Mo2Se3Te (R3m)

The starting structure is that of MoSe2 (R3m), with 1/4 of the Se replaced by Te in one ordered arrangement.

Method
The geometry is from rVV10 (our DFT code, 420 eV cutoff) under symmetry constraints. Single-point runs followed with the hybrid HSE06 (our DFT code) and the hybrid HISS (our DFT code). Values from r2SCAN+rVV10 (our DFT code) follow a separate relaxation.

Computing times, on virtual CPUs of a shared AMD EPYC server
Method | k-points | One run
rVV10 (our DFT code) | 12×12×12 | 2.4 min on 1 CPU
MN15-L (VASP) | 12×12×12 | not given
r2SCAN+rVV10 (our DFT code) | 12×12×12 | 1.7 min on 1 CPU
HISS (our DFT code) | 7×7×7 | 57 s on 6 CPUs
HSE06 (our DFT code) | 11×11×11 | 72 s on 16 CPUs
PBEsol+DMFT (w2dynamics) | 12×12×12 | not given
One run is the wall time to compute the 6-atom cell from scratch, at fixed geometry with those k-points, plus any analysis of its bands, orbitals and charges, which differs between methods. DMFT's k-points and times are for primitive cells, which can have fewer atoms, and one run covers its bands and all the iterations of its loop.

Spin-orbit coupling is left out of the properties listed below, though the crystal holds Te. HISS is a doubly range-separated hybrid on PBE, with exact exchange only at middle range. The geometry comes from the rVV10 functional, which tends to make lattice constants too large, by up to about 3%.

Properties
Property | Method and value
Band gap (eV) | rVV10 gives 0.58, HSE06 gives 0.96, r2SCAN+rVV10 gives 0.71, HISS gives 0.94
Formation energy (eV/atom) | rVV10 gives −0.470, r2SCAN+rVV10 gives −0.620
Volume per atom (Å³) | rVV10 gives 22.52, r2SCAN+rVV10 gives 21.81
Bulk modulus (GPa) | r2SCAN+rVV10 gives 47
Harmonic-mean electron mass (m_e) | rVV10 gives 0.778, HSE06 gives 0.638, r2SCAN+rVV10 gives 0.694
Harmonic-mean hole mass (m_e) | rVV10 gives 1.19, HSE06 gives 1.02, r2SCAN+rVV10 gives 1.16
Shear modulus (GPa) | r2SCAN+rVV10 gives 32

In rVV10 the gap is indirect; the valence edge is mainly Mo d and Se p; the conduction edge is mainly Mo d. Dynamical mean-field theory (PBEsol+DMFT in w2dynamics; U = 3.2 eV and J = 0.53 eV on Mo d; a static U of 3 eV on Se p and 2 eV on Te p) describes the paramagnet at 600 K. Such results depend on U and J, and a gap is typically 0.6 eV off. The paramagnet is an insulator, whose states are 61% Mo d just below the gap and 72% just above. It has a gap of about 0.5 eV and no large unscreened d moment.

Structure
The crystal is trigonal (R3m). Its primitive cell in POSCAR format:
Mo2Se3Te
1.0
-3.4201 0 0
1.71 -2.9619 0
1.71 0.9873 13.3382
Se Mo Te
3 2 1
Direct
0.576 0.788 0.364
0.5872 0.2936 0.8808
0.7537 0.3768 0.1306
0.337 0.6685 0.0055
0.325 0.1625 0.4875
0.7537 0.8769 0.6306